Relaxed structures: ScVO4

In ScVO4, a fraction x of the Sc atoms was replaced by Y. Every composition used one cell of 12 atoms with 2 of these sites, and the atoms and the lattice relaxed.

ScVO4 (I41/a), relaxed in LDA (our DFT code):
{"group": "I4_1/a", "origin": 2, "cell": {"a": 4.793, "c": 10.396}, "sites": [["O", "16f", 0.1632, 0.4881, 0.7911], ["Sc", "4b", 0, 0.25, 0.625], ["V", "4a", 0, 0.25, 0.125]]}

ScVO4 (I41/a), relaxed in OFR2 (VASP):
{"group": "I4_1/a", "origin": 2, "cell": {"a": 4.845, "c": 10.569}, "sites": [["O", "16f", 0.1626, 0.4881, 0.7919], ["Sc", "4b", 0, 0.25, 0.625], ["V", "4a", 0, 0.25, 0.125]]}

ScVO4 (I41/a), relaxed in LDA+U (SIESTA):
{"group": "I4_1/a", "origin": 2, "cell": {"a": 4.809, "c": 10.404}, "sites": [["O", "16f", 0.1659, 0.4876, 0.7904], ["Sc", "4b", 0, 0.25, 0.625], ["V", "4a", 0, 0.25, 0.125]]}

YScV2O8 (I-4), relaxed in LDA (our DFT code):
{"group": "I-4", "cell": {"a": 4.878, "c": 10.7}, "sites": [["O", "8g", 0.1468, 0.2424, 0.8359], ["O", "8g", 0.1627, 0.7415, 0.4207], ["Sc", "2a", 0, 0, 0], ["V", "2b", 0, 0, 0.5], ["V", "2d", 0, 0.5, 0.75], ["Y", "2c", 0, 0.5, 0.25]]}

YScV2O8 (I-4), relaxed in r2SCAN+D3(BJ) (our DFT code):
{"group": "I-4", "cell": {"a": 4.928, "c": 10.866}, "sites": [["O", "8g", 0.1458, 0.2433, 0.8347], ["O", "8g", 0.1611, 0.7423, 0.4215], ["Sc", "2a", 0, 0, 0], ["V", "2b", 0, 0, 0.5], ["V", "2d", 0, 0.5, 0.75], ["Y", "2c", 0, 0.5, 0.25]]}

YScV2O8 (I-4), relaxed in OFR2 (VASP):
{"group": "I-4", "cell": {"a": 4.93, "c": 10.855}, "sites": [["O", "8g", 0.1467, 0.2423, 0.8351], ["O", "8g", 0.1616, 0.7413, 0.421], ["Sc", "2a", 0, 0, 0], ["V", "2b", 0, 0, 0.5], ["V", "2d", 0, 0.5, 0.75], ["Y", "2c", 0, 0.5, 0.25]]}

YScV2O8 (I-4), relaxed in LDA+U (SIESTA):
{"group": "I-4", "cell": {"a": 4.895, "c": 10.702}, "sites": [["O", "8g", 0.1491, 0.2417, 0.8366], ["O", "8g", 0.165, 0.7408, 0.42], ["Sc", "2a", 0, 0, 0], ["V", "2b", 0, 0, 0.5], ["V", "2d", 0, 0.5, 0.75], ["Y", "2c", 0, 0.5, 0.25]]}

YVO4 (I41/a), relaxed in LDA (our DFT code):
{"group": "I4_1/a", "origin": 2, "cell": {"a": 4.96, "c": 10.997}, "sites": [["O", "16f", 0.1469, 0.4958, 0.7933], ["V", "4a", 0, 0.25, 0.125], ["Y", "4b", 0, 0.25, 0.625]]}

YVO4 (I41/a), relaxed in OFR2 (VASP):
{"group": "I4_1/a", "origin": 2, "cell": {"a": 5.011, "c": 11.135}, "sites": [["O", "16f", 0.1464, 0.4954, 0.7937], ["V", "4a", 0, 0.25, 0.125], ["Y", "4b", 0, 0.25, 0.625]]}

YVO4 (I41/a), relaxed in LDA+U (SIESTA):
{"group": "I4_1/a", "origin": 2, "cell": {"a": 4.978, "c": 10.999}, "sites": [["O", "16f", 0.1492, 0.4951, 0.7927], ["V", "4a", 0, 0.25, 0.125], ["Y", "4b", 0, 0.25, 0.625]]}
